Computed properties of Be2Pb3S3Se2 (Imm2)

Be2Pb3S3Se2 was built from Mg2Pb3S3Se2 (Imm2; itself made from PbS by substitution) by replacing Mg by Be.

How was it computed?
VASP relaxed the cell in PBEsol, with PBE PAW potentials (Be, S, Se, Pb_d), a 450 eV cutoff, Gaussian smearing of 0.1 eV. That geometry also served for the hybrid HSE06 (VASP).

Computing times, on virtual CPUs of a shared AMD EPYC server
Method | k-points | One run
PBEsol (VASP) | 6×6×6 | 2.8 min on 2 CPUs
HSE06 (VASP) | 4×4×4 | 27 min on 16 CPUs
One run is the wall time to compute the 10-atom cell from scratch, at fixed geometry with those k-points, plus any analysis of its bands, orbitals and charges, which differs between methods.

A machine-learned potential finds that this structure, once disturbed, distorts and gains at least 210 meV per atom. Spin-orbit coupling is left out of the properties listed below, though the crystal holds Pb. The formation energy's elemental references include the S8 molecule.

Where are the atoms?
The crystal is orthorhombic, Imm2 (No. 44), with a = 3.688 Å, b = 5.630 Å, c = 21.625 Å. Its sites are Be 2a (0, 0, 0.9748), 2a (0, 0, 0.2013); S 2b (0, 1/2, 0.2050), 2b (1/2, 0, 0.2749), 2b (0, 1/2, 0.4330); Se 2b (1/2, 0, 0.4948), 2b (1/2, 0, 0.1331); Pb 2a (0, 0, 0.6005), 2a (0, 0, 0.7926), 2a (0, 0, 0.3900). Be has 2 S at 2.05 to 2.44 and 2 Se at 2.36 to 2.85 Å.

What does the calculation predict?
Band gap (eV): PBEsol gives 0.00, HSE06 gives 0.25
Formation energy (eV/atom): PBEsol gives −0.346
Volume per atom (Å³): PBEsol gives 22.45

It has no band gap in PBEsol. The machine-learned potential PET-OMat-S has no result, as it relaxes the crystal to another structure.